Relaxed structures: HgZnSeTe

Biaxial strain was applied to HgZnSeTe in the (10-10) plane. Positive strain is tensile. Indices refer to the conventional cell of the ordered crystal (R3m). The atoms and the rest of the lattice relaxed, so that the only stress is the imposed one.

HgZnSeTe (R3m), relaxed in r2SCAN+rVV10 (VASP):
{"group": "R3m", "cell": {"a": 4.329, "c": 21.117}, "sites": [["Hg", "3a", 0, 0, 0.4976], ["Se", "3a", 0, 0, 0.1188], ["Te", "3a", 0, 0, 0.63], ["Zn", "3a", 0, 0, 0.0036]]}

HgZnSeTe (R3m), -1% biaxial strain in the (10-10) plane, relaxed in r2SCAN (VASP):
{"group": "Cm", "cell": {"a": 7.606, "b": 4.306, "c": 7.466, "beta": 110.35}, "sites": [["Hg", "2a", 0.0039, 0.5, 0.5085], ["Se", "2a", 0.3799, 0.5, 0.6427], ["Te", "2a", 0.3689, 0, 0.109], ["Zn", "2a", 0.4973, 0.5, 0.9898]]}

HgZnSeTe (R3m), -1% biaxial strain in the (10-10) plane, relaxed in PBEsol (VASP):
{"group": "Cm", "cell": {"a": 7.558, "b": 4.277, "c": 7.409, "beta": 110.37}, "sites": [["Hg", "2a", 0.0045, 0.5, 0.5093], ["Se", "2a", 0.3797, 0.5, 0.6414], ["Te", "2a", 0.3686, 0, 0.109], ["Zn", "2a", 0.4972, 0.5, 0.9902]]}

HgZnSeTe (R3m), -2% biaxial strain in the (10-10) plane, relaxed in r2SCAN (VASP):
{"group": "Cm", "cell": {"a": 7.68, "b": 4.263, "c": 7.43, "beta": 111.16}, "sites": [["Hg", "2a", 0.0053, 0.5, 0.5096], ["Se", "2a", 0.3785, 0.5, 0.6416], ["Te", "2a", 0.3678, 0, 0.1078], ["Zn", "2a", 0.4985, 0.5, 0.991]]}

HgZnSeTe (R3m), -2% biaxial strain in the (10-10) plane, relaxed in PBEsol (VASP):
{"group": "Cm", "cell": {"a": 7.633, "b": 4.234, "c": 7.372, "beta": 111.16}, "sites": [["Hg", "2a", 0.0066, 0.5, 0.5106], ["Se", "2a", 0.3786, 0.5, 0.6403], ["Te", "2a", 0.367, 0, 0.1078], ["Zn", "2a", 0.4979, 0.5, 0.9912]]}

HgZnSeTe (R3m), -3% biaxial strain in the (10-10) plane, relaxed in r2SCAN (VASP):
{"group": "Cm", "cell": {"a": 7.759, "b": 4.219, "c": 7.392, "beta": 111.94}, "sites": [["Hg", "2a", 0.0092, 0.5, 0.5111], ["Se", "2a", 0.3783, 0.5, 0.6403], ["Te", "2a", 0.3648, 0, 0.1064], ["Zn", "2a", 0.4977, 0.5, 0.9922]]}

HgZnSeTe (R3m), -3% biaxial strain in the (10-10) plane, relaxed in PBEsol (VASP):
{"group": "Cm", "cell": {"a": 7.711, "b": 4.191, "c": 7.338, "beta": 112.02}, "sites": [["Hg", "2a", 0.0084, 0.5, 0.5121], ["Se", "2a", 0.3772, 0.5, 0.6391], ["Te", "2a", 0.3655, 0, 0.1064], ["Zn", "2a", 0.4989, 0.5, 0.9925]]}

HgZnSeTe (R3m), -3% biaxial strain in the (10-10) plane, relaxed in r2SCAN+rVV10 (VASP):
{"group": "Cm", "cell": {"a": 7.735, "b": 4.199, "c": 7.359, "beta": 111.96}, "sites": [["Hg", "2a", 0.0102, 0.5, 0.5114], ["Se", "2a", 0.3784, 0.5, 0.6399], ["Te", "2a", 0.3639, 0, 0.1061], ["Zn", "2a", 0.4975, 0.5, 0.9925]]}

HgZnSeTe (R3m), -3% biaxial strain in the (10-10) plane, other dimensions held, relaxed in r2SCAN (VASP):
{"group": "Cm", "cell": {"a": 7.534, "b": 4.219, "c": 7.304, "beta": 110.11}, "sites": [["Hg", "2a", 0.4904, 0, 0.4914], ["Se", "2a", 0.1189, 0, 0.358], ["Te", "2a", 0.1362, 0.5, 0.8923], ["Zn", "2a", 0.0046, 0, 0.0083]]}

HgZnSeTe (R3m), -3% biaxial strain in the (10-10) plane, other dimensions held, relaxed in PBEsol (VASP):
{"group": "Cm", "cell": {"a": 7.483, "b": 4.191, "c": 7.248, "beta": 110.13}, "sites": [["Hg", "2a", 0.4905, 0, 0.4903], ["Se", "2a", 0.1194, 0, 0.3592], ["Te", "2a", 0.1359, 0.5, 0.8922], ["Zn", "2a", 0.0042, 0, 0.0083]]}
